Crystal record: TaMoAs2I2 (Cm)

The starting structure is that of MoSe2 (R3m), with Se replaced by equal parts of As and I and half of the Mo replaced by Ta in one ordered arrangement.

GPAW relaxed the cell in PBE+D3(BJ), with GPAW's PBE PAW data sets, plane waves to 500 eV, Gaussian smearing of 0.1 eV, D3(BJ) dispersion.

Computing times, on virtual CPUs of a shared server
Method | k-points | One run
PBE+D3(BJ) (GPAW) | 11×7×11 | 2.9 min on 8 CPUs
One run is the wall time to compute the 6-atom cell from scratch, at fixed geometry with those k-points, plus any analysis of its bands, orbitals and charges, which differs between methods.

The density of states is a broadened average over interpolated bands, and can be 20% or more from the value at the Fermi level itself. The orbitals' densities at the program's own Fermi level add up to more than the PBE+D3(BJ) density of states. Two such values in three are over 10% too low, and some by half. The formation energy's elemental references include the I2 molecule.

Monoclinic, Cm (No. 8), with a = 12.885 Å, b = 3.494 Å, c = 6.066 Å, β = 99.0°
As 2a (0.6345, 0, 0.205), 2a (0.1323, 0, 0.717)
Mo 2a (0.5080, 0, 0.837)
I 2a (0.3561, 0, 0.117), 2a (0.8570, 0, 0.621)
Ta 2a (0.0131, 0, 0.337)

Formation energy (eV/atom): PBE+D3(BJ) gives −0.180
Volume per atom (Å³): PBE+D3(BJ) gives 22.48
Density of states at E_F (states/eV per atom): PBE+D3(BJ) gives 0.38

It has no band gap in PBE+D3(BJ), and the states at the Fermi level are mainly Mo d and Ta d.